Crystal record: La2Sc4P2S (Cm)

This crystal was modelled from Sc6As2S (C2/m) by replacing 33.3% of the Sc by La in an ordered pattern, then replacing As by P.

Method
r2SCAN: meta-GGA DFT (our DFT code), gave the structure
HSE06: hybrid DFT (our DFT code), at the r2SCAN geometry
PBEsol: plane-wave DFT (our DFT code), relaxed for itself
MACE-MPA-0: machine-learned potential, relaxed for itself

Computing times, on virtual CPUs of a shared AMD EPYC server
Method | k-points | One run
r2SCAN (our DFT code) | 9×9×4 | 2.1 min on 2 CPUs
r2SCAN (VASP) | 9×9×4 | not given
PBEsol (our DFT code) | 9×9×4 | 2.9 min on 1 CPU
r2SCAN+D3(BJ) (our DFT code) | 9×9×4 | 95 s on 1 CPU
HSE06 (our DFT code) | 9×9×4 | 94 s on 8 CPUs
HSE12s (our DFT code) | 9×9×4 | 2 min on 8 CPUs
MACE-MPA-0 | n/a | under 1 s on 1 CPU
One run is the wall time to compute the 9-atom cell from scratch, at fixed geometry with those k-points, plus any analysis of its bands, orbitals and charges, which differs between methods.

The formation energy's elemental references include orthorhombic P and the S8 molecule. HSE06 tends to make a metal's bands too wide and its moments too large, so a GGA is often nearer to measurement. The density of states is a broadened average over interpolated bands, and can be 20% or more from the value at the Fermi level itself.

Structure
The crystal is monoclinic (Cm). Its primitive cell in fractional coordinates:
a, b, c = 6.517, 6.517, 8.841 Å; α, β, γ = 92.19°, 92.19°, 33.85°
S 0.0264 0.0264 0.9765
Sc 0.0876 0.0876 0.2523
Sc 0.9042 0.9042 0.7389
Sc 0.6627 0.6627 0.9414
Sc 0.3319 0.3319 0.4451
La 0.3721 0.3721 0.0803
La 0.6225 0.6225 0.5595
P 0.2611 0.2611 0.7582
P 0.7313 0.7313 0.2479

Stability
At 0 K, MACE-MPA-0 finds no imaginary vibration in a supercell of 72 atoms.

Properties
Property | Method and value
Formation energy (eV/atom) | r2SCAN gives −1.190, PBEsol gives −1.116, MACE-MPA-0 gives −1.057
Volume per atom (Å³) | r2SCAN gives 23.22, PBEsol gives 22.06, MACE-MPA-0 gives 23.09
Bulk modulus (GPa) | MACE-MPA-0 gives 56
Density of states at E_F (states/eV per atom) | r2SCAN gives 0.87, HSE06 gives 0.63, PBEsol gives 0.95

It has no band gap in r2SCAN, and the states at the Fermi level are mainly Sc d and La d. It has none in HSE06 or HSE12s either.